Relaxed structures: La4Zr3O12

Biaxial strain was applied to La4Zr3O12 in the (0001) plane. Positive strain is tensile. Indices refer to the conventional cell of the ordered crystal (R-3). The atoms and the rest of the lattice relaxed, so that the only stress is the imposed one.

La4Zr3O12 (R-3), -1% biaxial strain in the (0001) plane, relaxed in PBEsol (VASP):
{"group": "R-3", "cell": {"a": 5.747, "c": 26.671}, "sites": [["La", "6c", 0, 0, 0.1391], ["La", "6c", 0, 0, 0.2822], ["O", "18f", 0.0047, 0.5867, 0.2911], ["O", "18f", 0.0226, 0.4193, 0.8765], ["Zr", "3a", 0, 0, 0], ["Zr", "6c", 0, 0, 0.4247]]}

La4Zr3O12 (R-3), -0.5% biaxial strain in the (0001) plane, relaxed in PBEsol (VASP):
{"group": "R-3", "cell": {"a": 5.776, "c": 26.527}, "sites": [["La", "6c", 0, 0, 0.139], ["La", "6c", 0, 0, 0.2823], ["O", "18f", 0.0045, 0.5872, 0.2911], ["O", "18f", 0.0222, 0.4184, 0.8765], ["Zr", "3a", 0, 0, 0], ["Zr", "6c", 0, 0, 0.4247]]}

La4Zr3O12 (R-3), +0.5% biaxial strain in the (0001) plane, relaxed in PBEsol (VASP):
{"group": "R-3", "cell": {"a": 5.834, "c": 26.257}, "sites": [["La", "6c", 0, 0, 0.1389], ["La", "6c", 0, 0, 0.2823], ["O", "18f", 0.004, 0.5879, 0.291], ["O", "18f", 0.0213, 0.4167, 0.8766], ["Zr", "3a", 0, 0, 0], ["Zr", "6c", 0, 0, 0.4248]]}

La4Zr3O12 (R-3), +1% biaxial strain in the (0001) plane, relaxed in PBEsol (VASP):
{"group": "R-3", "cell": {"a": 5.863, "c": 26.128}, "sites": [["La", "6c", 0, 0, 0.1388], ["La", "6c", 0, 0, 0.2823], ["O", "18f", 0.0038, 0.5883, 0.291], ["O", "18f", 0.0209, 0.4159, 0.8766], ["Zr", "3a", 0, 0, 0], ["Zr", "6c", 0, 0, 0.4249]]}

La4Zr3O12 (R-3), +1% biaxial strain in the (0001) plane, other dimensions held, relaxed in PBEsol (VASP):
{"group": "R-3", "cell": {"a": 5.863, "c": 26.39}, "sites": [["La", "6c", 0, 0, 0.1393], ["La", "6c", 0, 0, 0.2819], ["O", "18f", 0.0034, 0.5884, 0.2911], ["O", "18f", 0.02, 0.4151, 0.8768], ["Zr", "3a", 0, 0, 0], ["Zr", "6c", 0, 0, 0.4244]]}
